Relaxed structures: SrZnPF

Films of SrZnPF with (100) faces were cut to different thicknesses. Each has the bulk's composition, and bare surfaces. The in-plane lattice was held at the bulk's, and all atoms relaxed.

SrZnPF (P4/nmm), relaxed in PBE (Quantum ESPRESSO):
{"group": "P4/nmm", "origin": 2, "cell": {"a": 4.045, "c": 9.072}, "sites": [["F", "2b", 0.25, 0.75, 0.5], ["P", "2c", 0.25, 0.25, 0.1619], ["Sr", "2c", 0.25, 0.25, 0.6594], ["Zn", "2a", 0.25, 0.75, 0]]}

The (100) surface of SrZnPF (P4/nmm), 4.0 Å film, relaxed in PBE (Quantum ESPRESSO):
8
Lattice="4.045 0 0 0 9.0726 0 0 0 15.0249" pbc="T T F"
P 0 1.111 6.173
F 2.022 5.118 6.588
Zn 2.022 9.026 6.603
Sr 0 6.133 7.459
Sr 2.022 2.939 7.566
Zn 0 0.047 8.422
F 0 3.955 8.437
P 2.022 7.961 8.852

The (100) surface of SrZnPF (P4/nmm), 6.1 Å film, relaxed in PBE (Quantum ESPRESSO):
12
Lattice="4.045 0 0 0 9.0726 0 0 0 17.0498" pbc="T T F"
P 0 1.224 6.356
F 2.022 4.774 6.407
Zn 2.022 0.144 6.652
Sr 0 5.984 6.657
Zn 0 0.053 8.525
Sr 2.022 3.018 8.525
F 0 4.411 8.525
P 2.022 7.471 8.525
Zn 2.022 0.144 10.398
Sr 0 5.984 10.393
F 2.022 4.774 10.643
P 0 1.224 10.694

The (100) surface of SrZnPF (P4/nmm), 8.1 Å film, relaxed in PBE (Quantum ESPRESSO):
16
Lattice="4.045 0 0 0 9.0726 0 0 0 19.0747" pbc="T T F"
F 2.022 4.927 6.369
P 0 1.274 6.461
Zn 2.022 0.155 6.71
Sr 0 6.144 6.731
Sr 2.022 3.157 8.299
F 0 4.553 8.507
Zn 0 0.016 8.573
P 2.022 7.536 8.579
P 0 1.536 10.495
Zn 2.022 9.057 10.501
F 2.022 4.52 10.568
Sr 0 5.916 10.776
Sr 2.022 2.929 12.344
Zn 0 8.918 12.365
P 2.022 7.798 12.614
F 0 4.145 12.706
